Relaxed structures: Ag6Zn6Sn

One point defect at a time was put into Ag6Zn6Sn: Sn-on-Zn antisite (site 2 of 2); Ag vacancy (site 3 of 3); B interstitial. The perfect cell has 26 atoms. Its lattice was held, and the atoms relaxed.

Ag6Zn6Sn (C2/m), relaxed in r2SCAN:
{"group": "C2/m", "cell": {"a": 10.795, "b": 8.857, "c": 5.13, "beta": 118.38}, "sites": [["Ag", "4g", 0, 0.3419, 0], ["Ag", "4h", 0, 0.183, 0.5], ["Ag", "4i", 0.1459, 0.5, 0.6461], ["Sn", "2a", 0, 0, 0], ["Zn", "4e", 0.25, 0.25, 0], ["Zn", "4f", 0.25, 0.25, 0.5], ["Zn", "4i", 0.2453, 0, 0.7448]]}

A neutral Sn-on-Zn antisite (site 2 of 2) in Ag6Zn6Sn (C2/m), 26-atom cell, relaxed in r2SCAN:
26
Lattice="2.5652 4.4285 4.7489 2.5652 -4.4285 4.7489 7.6955 4.4285 -4.7489" pbc="T T T"
Zn 3.848 2.214 -2.374
Zn 6.398 2.249 -2.386
Ag 7.642 4.364 -1.362
Ag 2.61 1.61 -0.068
Ag 10.193 3.05 -0.059
Sn 0 0 0
Sn 5.13 0 0
Ag 7.682 1.608 -0.002
Ag 5.135 3.038 -0.009
Ag 7.683 4.447 1.374
Zn 2.668 -0.071 2.296
Zn 7.668 0.009 2.329
Zn 1.283 -2.214 2.374
Sn 1.283 2.214 2.374
Zn 3.955 2.182 2.356
Zn 6.413 2.214 2.374
Zn 8.87 2.246 2.393
Zn 5.158 4.42 2.42
Zn 10.158 4.499 2.452
Ag 5.143 -0.019 3.375
Ag 2.632 1.379 4.808
Ag 7.69 1.39 4.758
Ag 5.143 2.82 4.751
Ag 10.216 2.819 4.817
Ag 5.184 0.065 6.111
Zn 6.428 2.18 7.135

A neutral Ag vacancy (site 3 of 3) in Ag6Zn6Sn (C2/m), 26-atom cell, relaxed in r2SCAN:
25
Lattice="2.5652 4.4285 4.7489 2.5652 -4.4285 4.7489 7.6955 4.4285 -4.7489" pbc="T T T"
Sn 7.723 4.429 -3.911
Zn 8.974 2.215 -2.355
Zn 8.974 6.642 -2.355
Ag 2.564 1.546 -0.087
Ag 7.691 1.533 -0.092
Ag 5.105 2.992 -0.073
Sn 5.113 0 0.432
Ag 7.705 4.429 1.042
Zn 3.837 2.222 2.346
Zn 6.431 2.239 2.289
Zn 8.967 2.239 2.331
Zn 5.15 4.429 2.291
Zn 10.247 4.429 2.312
Zn 6.431 6.618 2.289
Zn 8.967 6.618 2.331
Zn 2.518 0 2.408
Zn 7.755 0 2.39
Ag 5.139 0 3.393
Ag 2.583 -1.446 4.707
Ag 2.583 1.446 4.707
Ag 7.671 1.436 4.676
Ag 5.129 2.883 4.662
Ag 10.256 2.896 4.657
Ag 5.123 0 6.134
Zn 6.403 2.207 7.095

A neutral B interstitial in Ag6Zn6Sn (C2/m), 26-atom cell, relaxed in r2SCAN:
27
Lattice="2.5652 4.4285 4.7489 2.5652 -4.4285 4.7489 7.6955 4.4285 -4.7489" pbc="T T T"
Sn 7.601 4.225 -4.181
Ag 7.726 4.42 -1.34
Ag 7.62 1.635 0
Ag 2.548 1.711 -0.047
Ag 10.22 3.017 -0.043
Ag 5.102 3.068 -0.008
Ag 7.6 4.45 1.354
Zn 3.944 -2.023 2.223
Zn 2.532 0.019 2.236
Zn 6.44 -2.168 2.325
Zn 7.677 0.03 2.32
Zn 3.836 2.187 2.315
Zn 8.947 2.225 2.356
Zn 11.508 2.205 2.36
Zn 6.385 2.271 2.375
Zn 10.204 4.406 2.356
Zn 8.978 6.608 2.382
Zn 5.013 4.484 2.46
Ag 5.148 0.07 3.364
Sn 7.639 4.44 4.385
Ag 2.546 1.355 4.697
Ag 7.74 1.42 4.729
Ag 5.098 2.744 4.729
Ag 10.256 2.847 4.707
Ag 5.087 -0.072 6.106
Zn 3.934 2.086 7.187
B 5.666 0.866 8.206
